Relaxed structures: TiZr

Films of TiZr with (100) faces were cut to different thicknesses. Each has the bulk's composition, and bare surfaces. Indices refer to the conventional cell of the ordered crystal (Pmmn). On the hexagonal axes of the simpler crystal in which Ti and Zr aren't told apart, (100) is of the type {11-20}. The in-plane lattice was held at the bulk's, and all atoms relaxed.

The (100) surface of TiZr (Pmmn), 6.1 Å film, relaxed in PBEsol (VASP):
8
Lattice="4.8788 0 0 0 5.2962 0 0 0 17.5765" pbc="T T F"
Zr 2.439 2.853 6.477
Ti 0 4.897 6.819
Ti 2.439 0.346 8.006
Zr 0 2.139 8.09
Zr 2.439 3.157 9.487
Ti 0 4.951 9.571
Ti 2.439 0.399 10.758
Zr 0 2.443 11.099

The (100) surface of TiZr (Pmmn), 7.6 Å film, relaxed in PBEsol (VASP):
10
Lattice="4.8788 0 0 0 5.2962 0 0 0 19.102" pbc="T T F"
Zr 2.439 2.916 6.503
Ti 0 4.958 6.81
Zr 0 2.186 8.006
Ti 2.439 0.461 8.104
Zr 2.439 3.169 9.551
Ti 0 4.992 9.551
Ti 2.439 0.461 10.998
Zr 0 2.186 11.096
Ti 0 4.958 12.292
Zr 2.439 2.916 12.599

The (100) surface of TiZr (Pmmn), 9.2 Å film, relaxed in PBEsol (VASP):
12
Lattice="4.8788 0 0 0 5.2962 0 0 0 20.6275" pbc="T T F"
Zr 2.439 2.779 6.442
Ti 0 4.794 6.883
Ti 2.439 0.347 8.063
Zr 0 2.04 8.052
Zr 2.439 3.116 9.425
Ti 0 4.911 9.675
Ti 2.439 0.385 10.952
Zr 0 2.181 11.202
Zr 2.439 3.256 12.575
Ti 0 4.949 12.564
Ti 2.439 0.502 13.744
Zr 0 2.517 14.186

The (100) surface of TiZr (Pmmn), 10.7 Å film, relaxed in PBEsol (VASP):
14
Lattice="4.8788 0 0 0 5.2962 0 0 0 22.153" pbc="T T F"
Zr 2.439 2.856 6.466
Ti 0 4.91 6.865
Zr 0 2.165 7.997
Ti 2.439 0.458 8.132
Zr 2.439 3.189 9.487
Ti 0 4.972 9.625
Ti 2.439 0.468 11.076
Zr 0 2.227 11.076
Ti 0 4.972 12.528
Zr 2.439 3.189 12.666
Ti 2.439 0.458 14.021
Zr 0 2.165 14.156
Ti 0 4.91 15.288
Zr 2.439 2.856 15.687
